Sc6Se2S3 (C2/m)

The starting structure is a calculated one from the Alexandria database (agm005600404).

Method
r2SCAN: meta-GGA DFT (our DFT code), gave the structure
HSE06: hybrid DFT (our DFT code), at the r2SCAN geometry
PBEsol: plane-wave DFT (our DFT code), relaxed for itself

Computing times, on virtual CPUs of a shared AMD EPYC server
Method | k-points | One run
r2SCAN (our DFT code) | 6×6×6 | 80 s on 1 CPU
r2SCAN (VASP) | 6×6×6 | not given
PBEsol (our DFT code) | 6×6×6 | 66 s on 1 CPU
SCAN+rVV10 (VASP) | 6×6×6 | not given
r2SCAN+D3(BJ) (our DFT code) | 6×6×6 | 66 s on 1 CPU
HSE06 (our DFT code) | 6×6×6 | 53 s on 8 CPUs
One run is the wall time to compute the 11-atom cell from scratch, at fixed geometry with those k-points, plus any analysis of its bands, orbitals and charges, which differs between methods.

The formation energy's elemental references include the S8 molecule. HSE06 tends to make a metal's bands too wide and its moments too large, so a GGA is often nearer to measurement. The density of states is a broadened average over interpolated bands, and can be 20% or more from the value at the Fermi level itself.

Properties
Formation energy (eV/atom): r2SCAN gives −1.832, PBEsol gives −1.724
Volume per atom (Å³): r2SCAN gives 19.81, PBEsol gives 19.17
Bulk modulus (GPa): PBEsol gives 88
Density of states within 0.4 eV of E_F (states/eV per atom): r2SCAN gives 0.52, HSE06 gives 0.42, PBEsol gives 0.51
Shear modulus (GPa): PBEsol gives 43
Debye temperature from elasticity (K): PBEsol gives 402

It has no band gap in r2SCAN, and the states at the Fermi level are mainly Sc d. It has none in HSE06 either.

Stability
At 0 K, PBEsol finds no imaginary vibration at the zone centre.

Structure
The crystal is monoclinic (C2/m). Its primitive cell in POSCAR format:
Sc6Se2S3
1.0
3.2034 -5.5469 -0.0025
3.2034 5.5469 -0.0025
-2.1566 0 6.1331
S Sc Se
3 6 2
Direct
0 0 0.5
0.6697 0.3303 0.5
0.3303 0.6697 0.5
0.2585 0.2585 0.2766
0.7415 0.7415 0.7234
0.079 0.4105 0.7317
0.921 0.5895 0.2683
0.5895 0.921 0.2683
0.4105 0.079 0.7317
0.8346 0.1654 0
0.1654 0.8346 0